Relaxed structures: BiSb3SeTe5

One point defect at a time was put into BiSb3SeTe5: Te-on-Sb antisite (site 2 of 3); Bi-on-Sb antisite (site 3 of 3). The perfect cell has 30 atoms. Its lattice was held, and the atoms relaxed.

A neutral Te-on-Sb antisite (site 2 of 3) in BiSb3SeTe5 (Cm), 30-atom cell, relaxed in PBE+D3(BJ) (VASP):
30
Lattice="6.3852 -3.6865 -0.0001 0.0024 7.3771 0 -2.1285 1.2289 19.7671" pbc="T T T"
Te 4.272 -0.012 0.006
Te 2.149 3.683 0.006
Te 4.283 -2.473 1.917
Sb 2.13 1.2 1.965
Sb 0.028 4.932 1.966
Te -0.011 2.458 3.663
Te 4.253 2.471 3.663
Te 2.022 -1.167 3.759
Te -0.01 0.006 6.301
Te 4.247 0.016 6.299
Te 2.113 3.691 6.299
Bi 4.246 -2.452 8.125
Bi 2.12 1.235 8.112
Bi -0.007 4.923 8.112
Se -0.012 2.46 9.948
Se 4.251 2.471 9.948
Se 2.116 -1.222 9.956
Sb -0.008 0.005 11.676
Sb 4.242 0.002 11.699
Sb 2.121 3.702 11.699
Te 4.246 -2.452 13.417
Te 2.116 1.232 13.402
Te -0.007 4.929 13.402
Te 2.183 -1.26 16.031
Te 0.015 2.446 16.083
Te 4.277 2.454 16.083
Sb 0.014 -0.008 17.821
Sb 4.266 -0.016 17.772
Sb 2.15 3.69 17.772
Te -2.063 1.191 19.72

A neutral Bi-on-Sb antisite (site 3 of 3) in BiSb3SeTe5 (Cm), 30-atom cell, relaxed in PBE+D3(BJ) (VASP):
30
Lattice="6.3852 -3.6865 -0.0001 0.0024 7.3771 0 -2.1285 1.2289 19.7671" pbc="T T T"
Sb 4.255 -2.457 1.943
Sb 2.128 1.229 1.944
Sb 0.002 4.92 1.944
Te 2.131 -1.23 3.668
Te 0.002 2.459 3.665
Te 4.259 2.459 3.665
Te 0.001 -0.001 6.296
Te 4.261 0 6.308
Te 2.132 3.687 6.308
Bi 4.269 -2.465 8.099
Bi 2.126 1.223 8.098
Bi 0.006 4.925 8.099
Se 2.142 -1.237 9.943
Se 0.002 2.476 9.94
Se 4.244 2.451 9.94
Bi -0.007 0.004 11.701
Sb 4.251 0.006 11.708
Sb 2.123 3.693 11.708
Te 4.194 -2.422 13.444
Te 2.184 1.266 13.444
Te -0.002 4.853 13.444
Te 2.112 -1.219 16.074
Te 0.001 2.44 16.073
Te 4.274 2.47 16.073
Sb 0.002 -0.001 17.802
Sb 4.26 0.001 17.781
Sb 2.132 3.688 17.781
Te 4.252 -2.455 19.753
Te 2.135 1.233 19.753
Te 0.002 4.911 19.753
